Orthorhombic Na2CsS3 from first principles

Na2CsS3 was built from Na2LiS3 (Amm2; itself made from NaS by substitution) by replacing Li by Cs.

PBE: plane-wave DFT (VASP), gave the structure
HSE06@PBE: hybrid DFT (GPAW), at the PBE geometry
PET-MAD-S 1.6: machine-learned potential, relaxed for itself

Computing times, on virtual CPUs of a shared server
Method | k-points | One run
PBE (VASP) | 5×4×4 | not given
SCAN (GPAW) | 5×4×4 | 7.3 min on 4 CPUs
HSE06@PBE (GPAW) | 3×2×2 | 3.1 min on 4 CPUs
PET-MAD-S 1.6 | n/a | under 1 s on 1 CPU
One run is the wall time to compute the 12-atom cell from scratch, at fixed geometry with those k-points, plus any analysis of its bands, orbitals and charges, which differs between methods.

A machine-learned potential finds that this structure, once disturbed, distorts and gains at least 23 meV per atom. The HSE06@PBE k-mesh misses a band edge, which was reached by a step of 0.45 eV along the PBE bands. The formation energy's elemental references include the S8 molecule.

The crystal is orthorhombic (Amm2). Its primitive cell in extended XYZ format, in Å:
12
Lattice="5.8015 0 0 0 7.22 4.4414 0 -7.22 4.4414" pbc="T T T"
Cs 2.901 2.44 1.619
Cs 2.901 -2.44 1.619
Na 0 0 3.506
Na 0 -2.017 7.291
Na 0 2.017 7.291
Na 2.901 0 5.707
S 3.972 0 8.365
S 1.829 0 8.365
S 4.727 -2.267 4.604
S 1.074 -2.267 4.604
S 1.074 2.267 4.604
S 4.727 2.267 4.604

Property | Method and value
Band gap (eV) | PBE gives 1.28, HSE06@PBE gives 2.29
Formation energy (eV/atom) | PBE gives −0.801, PET-MAD-S 1.6 gives −0.996
Volume per atom (Å³) | PBE gives 31.01, PET-MAD-S 1.6 gives 29.65
Harmonic-mean electron mass (m_e) | PBE gives 0.508

In PBE the gap is indirect; the valence edge is mainly S p; the conduction edge is mainly S p and S s. Local-orbital PBE+D3(BJ) in the program CP2K has no result, as it failed a test of convergence.

At 0 K, PET-MAD-S 1.6 finds it unstable, with imaginary vibration at the zone centre (down to 43i cm⁻¹).